Relaxed structures: Pb3ZrTi2O9

In Pb3ZrTi2O9, one Pb atom in 6 (8-fold site) was replaced by Sr or Tl. All runs used one cell of 30 atoms, in which the atoms and the lattice relaxed.

Sr substituting for Pb (8-fold site) in Pb3ZrTi2O9 (Pm), 1 in 6, relaxed in PBEsol:
30
Lattice="-5.7913 3.9615 0.1525 -5.7913 -3.9615 0.1525 3.5364 0 8.4592" pbc="T T T"
O -2.865 0 0.127
Pb -5.314 0 0.254
Ti -8.416 -1.98 0.433
Pb -11.125 0 0.411
Ti -8.416 1.98 0.433
O -4.158 -2.067 1.485
O -4.158 2.067 1.485
O -7.155 -1.861 1.658
O -7.155 1.861 1.658
O 0.014 0 2.713
O -5.623 0 3
Zr -5.372 -1.987 3.173
Zr -5.372 1.987 3.173
Sr -8.185 0 3.344
Pb -2.362 0 3.318
O -1.191 -1.945 4.378
O -1.191 1.945 4.378
O -3.882 -2.141 4.458
O -3.882 2.141 4.458
O -2.564 0 5.811
Ti -2.268 -2.001 5.948
Ti -2.268 2.001 5.948
Pb 0.857 0 6.033
O -8.216 0 6.072
Pb -4.945 0 6.214
O -3.848 -1.978 7.24
O -0.965 -1.911 7.202
O -0.965 1.911 7.202
O -3.848 1.978 7.24
O -5.173 0 8.611

Tl substituting for Pb (8-fold site) in Pb3ZrTi2O9 (Pm), 1 in 6, relaxed in PBEsol:
30
Lattice="-5.7748 3.9568 0.0996 -5.7748 -3.9568 0.0996 3.5979 0 8.5738" pbc="T T T"
Pb -5.311 0 0.276
Ti -8.376 -1.978 0.371
Pb -11.092 0 0.364
Ti -8.376 1.978 0.371
O -4.169 -1.975 1.409
O -4.169 1.975 1.409
O -7.079 -1.966 1.551
O -7.079 1.966 1.551
O 0.1 0 2.744
O -5.613 0 2.881
Zr -5.326 -1.983 3.151
Zr -5.326 1.983 3.151
Tl -8.153 0 3.422
Pb -2.343 0 3.37
O -1.142 -1.924 4.41
O -1.142 1.924 4.41
O -3.87 -1.997 4.485
O -3.87 1.997 4.485
O -2.465 0 5.871
Ti -2.209 -1.992 6.013
O -8.194 0 6.023
Ti -2.209 1.992 6.013
Pb 0.877 0 6.14
Pb -4.872 0 6.248
O -0.891 -1.966 7.224
O -0.891 1.966 7.224
O -3.779 -1.972 7.262
O -3.779 1.972 7.262
O 0.732 0 8.589
O -5.067 0 8.663
